Relaxed structures: La4Se3O4

Biaxial strain was applied to La4Se3O4 in the (010) plane. Positive strain is tensile. The atoms and the rest of the lattice relaxed, so that the only stress is the imposed one.

La4Se3O4 (Amm2), relaxed in r2SCAN (our DFT code):
{"group": "Amm2", "cell": {"a": 8.551, "b": 4.111, "c": 13.253}, "sites": [["La", "2a", 0, 0, 0.0013], ["La", "2b", 0.5, 0, 0.0171], ["La", "4c", 0.2376, 0, 0.6851], ["O", "2a", 0, 0, 0.5881], ["O", "2b", 0.5, 0, 0.6145], ["O", "4c", 0.2442, 0, 0.0901], ["Se", "2a", 0, 0, 0.3137], ["Se", "4c", 0.3527, 0, 0.3569]]}

La4Se3O4 (Amm2), relaxed in AM05 (VASP):
{"group": "Amm2", "cell": {"a": 8.424, "b": 4.078, "c": 13.149}, "sites": [["La", "2a", 0, 0, 0.0014], ["La", "2b", 0.5, 0, 0.0151], ["La", "4c", 0.2386, 0, 0.6853], ["O", "2a", 0, 0, 0.5886], ["O", "2b", 0.5, 0, 0.6128], ["O", "4c", 0.2444, 0, 0.0906], ["Se", "2a", 0, 0, 0.3153], ["Se", "4c", 0.3482, 0, 0.3569]]}

La4Se3O4 (Amm2), relaxed in LDA (CP2K):
{"group": "Amm2", "cell": {"a": 8.382, "b": 4.062, "c": 13.038}, "sites": [["La", "2a", 0, 0, 0.0005], ["La", "2b", 0.5, 0, 0.0141], ["La", "4c", 0.239, 0, 0.686], ["O", "2a", 0, 0, 0.5888], ["O", "2b", 0.5, 0, 0.6128], ["O", "4c", 0.2444, 0, 0.0906], ["Se", "2a", 0, 0, 0.3152], ["Se", "4c", 0.3465, 0, 0.3571]]}

La4Se3O4 (Amm2), -0.8% biaxial strain in the (010) plane, relaxed in r2SCAN (our DFT code):
{"group": "Amm2", "cell": {"a": 8.484, "b": 4.132, "c": 13.147}, "sites": [["La", "2a", 0, 0, 0.0007], ["La", "2b", 0.5, 0, 0.0166], ["La", "4c", 0.2378, 0, 0.6854], ["O", "2a", 0, 0, 0.5874], ["O", "2b", 0.5, 0, 0.6145], ["O", "4c", 0.2443, 0, 0.0905], ["Se", "2a", 0, 0, 0.3134], ["Se", "4c", 0.3511, 0, 0.3573]]}

La4Se3O4 (Amm2), -0.8% biaxial strain in the (010) plane, relaxed in PBEsol (our DFT code):
{"group": "Amm2", "cell": {"a": 8.343, "b": 4.096, "c": 13.004}, "sites": [["La", "2a", 0, 0, 0.0002], ["La", "2b", 0.5, 0, 0.0143], ["La", "4c", 0.2388, 0, 0.6858], ["O", "2a", 0, 0, 0.5875], ["O", "2b", 0.5, 0, 0.6129], ["O", "4c", 0.2445, 0, 0.0911], ["Se", "2a", 0, 0, 0.3147], ["Se", "4c", 0.3458, 0, 0.3576]]}

La4Se3O4 (Amm2), -0.8% biaxial strain in the (010) plane, relaxed in AM05 (VASP):
{"group": "Amm2", "cell": {"a": 8.357, "b": 4.098, "c": 13.044}, "sites": [["La", "2a", 0, 0, 0.0008], ["La", "2b", 0.5, 0, 0.0145], ["La", "4c", 0.2388, 0, 0.6856], ["O", "2a", 0, 0, 0.5878], ["O", "2b", 0.5, 0, 0.6127], ["O", "4c", 0.2445, 0, 0.0911], ["Se", "2a", 0, 0, 0.315], ["Se", "4c", 0.3465, 0, 0.3574]]}

La4Se3O4 (Amm2), -0.8% biaxial strain in the (010) plane, relaxed in LDA (CP2K):
{"group": "Amm2", "cell": {"a": 8.315, "b": 4.083, "c": 12.934}, "sites": [["La", "2a", 0, 0, 0.9998], ["La", "2b", 0.5, 0, 0.0136], ["La", "4c", 0.239, 0, 0.6863], ["O", "2a", 0, 0, 0.5879], ["O", "2b", 0.5, 0, 0.6125], ["O", "4c", 0.2444, 0, 0.0912], ["Se", "2a", 0, 0, 0.3148], ["Se", "4c", 0.3452, 0, 0.3576]]}

La4Se3O4 (Amm2), -1.6% biaxial strain in the (010) plane, relaxed in r2SCAN (our DFT code):
{"group": "Amm2", "cell": {"a": 8.415, "b": 4.153, "c": 13.041}, "sites": [["La", "2a", 0, 0, 0.0001], ["La", "2b", 0.5, 0, 0.0159], ["La", "4c", 0.238, 0, 0.6857], ["O", "2a", 0, 0, 0.5866], ["O", "2b", 0.5, 0, 0.6143], ["O", "4c", 0.2443, 0, 0.0909], ["Se", "2a", 0, 0, 0.3132], ["Se", "4c", 0.3494, 0, 0.3578]]}

La4Se3O4 (Amm2), -1.6% biaxial strain in the (010) plane, relaxed in PBEsol (our DFT code):
{"group": "Amm2", "cell": {"a": 8.275, "b": 4.118, "c": 12.899}, "sites": [["La", "2a", 0, 0, 0.9997], ["La", "2b", 0.5, 0, 0.0137], ["La", "4c", 0.239, 0, 0.6861], ["O", "2a", 0, 0, 0.5867], ["O", "2b", 0.5, 0, 0.6125], ["O", "4c", 0.2446, 0, 0.0917], ["Se", "2a", 0, 0, 0.3142], ["Se", "4c", 0.3441, 0, 0.3581]]}

La4Se3O4 (Amm2), -1.6% biaxial strain in the (010) plane, relaxed in AM05 (VASP):
{"group": "Amm2", "cell": {"a": 8.29, "b": 4.119, "c": 12.939}, "sites": [["La", "2a", 0, 0, 0.0002], ["La", "2b", 0.5, 0, 0.0139], ["La", "4c", 0.2389, 0, 0.6859], ["O", "2a", 0, 0, 0.587], ["O", "2b", 0.5, 0, 0.6124], ["O", "4c", 0.2446, 0, 0.0916], ["Se", "2a", 0, 0, 0.3147], ["Se", "4c", 0.3448, 0, 0.3578]]}

La4Se3O4 (Amm2), -1.6% biaxial strain in the (010) plane, relaxed in LDA (CP2K):
{"group": "Amm2", "cell": {"a": 8.248, "b": 4.104, "c": 12.83}, "sites": [["La", "2a", 0, 0, 0.9992], ["La", "2b", 0.5, 0, 0.0131], ["La", "4c", 0.2391, 0, 0.6866], ["O", "2a", 0, 0, 0.5869], ["O", "2b", 0.5, 0, 0.6122], ["O", "4c", 0.2445, 0, 0.0918], ["Se", "2a", 0, 0, 0.3145], ["Se", "4c", 0.3437, 0, 0.3581]]}

La4Se3O4 (Amm2), -2.4% biaxial strain in the (010) plane, relaxed in r2SCAN (our DFT code):
{"group": "Amm2", "cell": {"a": 8.347, "b": 4.175, "c": 12.935}, "sites": [["La", "2a", 0, 0, 0.9996], ["La", "2b", 0.5, 0, 0.0153], ["La", "4c", 0.2382, 0, 0.6859], ["O", "2a", 0, 0, 0.5858], ["O", "2b", 0.5, 0, 0.6141], ["O", "4c", 0.2444, 0, 0.0914], ["Se", "2a", 0, 0, 0.313], ["Se", "4c", 0.3477, 0, 0.3582]]}

La4Se3O4 (Amm2), -2.4% biaxial strain in the (010) plane, relaxed in PBEsol (our DFT code):
{"group": "Amm2", "cell": {"a": 8.208, "b": 4.14, "c": 12.794}, "sites": [["La", "2a", 0, 0, 0.9989], ["La", "2b", 0.5, 0, 0.0132], ["La", "4c", 0.2389, 0, 0.6864], ["O", "2a", 0, 0, 0.5856], ["O", "2b", 0.5, 0, 0.6124], ["O", "4c", 0.2445, 0, 0.0923], ["Se", "2a", 0, 0, 0.3139], ["Se", "4c", 0.3426, 0, 0.3587]]}

La4Se3O4 (Amm2), -2.4% biaxial strain in the (010) plane, relaxed in AM05 (VASP):
{"group": "Amm2", "cell": {"a": 8.223, "b": 4.141, "c": 12.834}, "sites": [["La", "2a", 0, 0, 0.9995], ["La", "2b", 0.5, 0, 0.0133], ["La", "4c", 0.239, 0, 0.6862], ["O", "2a", 0, 0, 0.586], ["O", "2b", 0.5, 0, 0.6122], ["O", "4c", 0.2446, 0, 0.0921], ["Se", "2a", 0, 0, 0.3144], ["Se", "4c", 0.3432, 0, 0.3584]]}

La4Se3O4 (Amm2), -2.4% biaxial strain in the (010) plane, relaxed in LDA (CP2K):
{"group": "Amm2", "cell": {"a": 8.181, "b": 4.126, "c": 12.725}, "sites": [["La", "2a", 0, 0, 0.9984], ["La", "2b", 0.5, 0, 0.0126], ["La", "4c", 0.2391, 0, 0.687], ["O", "2a", 0, 0, 0.5857], ["O", "2b", 0.5, 0, 0.6119], ["O", "4c", 0.2444, 0, 0.0925], ["Se", "2a", 0, 0, 0.314], ["Se", "4c", 0.3423, 0, 0.3586]]}

La4Se3O4 (Amm2), -2.4% biaxial strain in the (010) plane, other dimensions held, relaxed in r2SCAN (our DFT code):
{"group": "Amm2", "cell": {"a": 8.347, "b": 4.11, "c": 12.935}, "sites": [["La", "2a", 0, 0, 0.9984], ["La", "2b", 0.5, 0, 0.0154], ["La", "4c", 0.2377, 0, 0.6865], ["O", "2a", 0, 0, 0.5859], ["O", "2b", 0.5, 0, 0.6152], ["O", "4c", 0.2441, 0, 0.0908], ["Se", "2a", 0, 0, 0.3124], ["Se", "4c", 0.3482, 0, 0.3584]]}

La4Se3O4 (Amm2), -2.4% biaxial strain in the (010) plane, other dimensions held, relaxed in PBEsol (our DFT code):
{"group": "Amm2", "cell": {"a": 8.208, "b": 4.075, "c": 12.794}, "sites": [["La", "2a", 0, 0, 0.9978], ["La", "2b", 0.5, 0, 0.0133], ["La", "4c", 0.2384, 0, 0.687], ["O", "2a", 0, 0, 0.5858], ["O", "2b", 0.5, 0, 0.6134], ["O", "4c", 0.2442, 0, 0.0916], ["Se", "2a", 0, 0, 0.3133], ["Se", "4c", 0.343, 0, 0.3589]]}

La4Se3O4 (Amm2), -2.4% biaxial strain in the (010) plane, other dimensions held, relaxed in AM05 (VASP):
{"group": "Amm2", "cell": {"a": 8.223, "b": 4.078, "c": 12.834}, "sites": [["La", "2a", 0, 0, 0.9984], ["La", "2b", 0.5, 0, 0.0135], ["La", "4c", 0.2385, 0, 0.6868], ["O", "2a", 0, 0, 0.5861], ["O", "2b", 0.5, 0, 0.6133], ["O", "4c", 0.2442, 0, 0.0915], ["Se", "2a", 0, 0, 0.3136], ["Se", "4c", 0.3436, 0, 0.3586]]}

La4Se3O4 (Amm2), -2.4% biaxial strain in the (010) plane, other dimensions held, relaxed in LDA (CP2K):
{"group": "Amm2", "cell": {"a": 8.181, "b": 4.062, "c": 12.725}, "sites": [["La", "2a", 0, 0, 0.9974], ["La", "2b", 0.5, 0, 0.0127], ["La", "4c", 0.2386, 0, 0.6876], ["O", "2a", 0, 0, 0.5861], ["O", "2b", 0.5, 0, 0.6131], ["O", "4c", 0.2441, 0, 0.0917], ["Se", "2a", 0, 0, 0.3133], ["Se", "4c", 0.3427, 0, 0.3589]]}
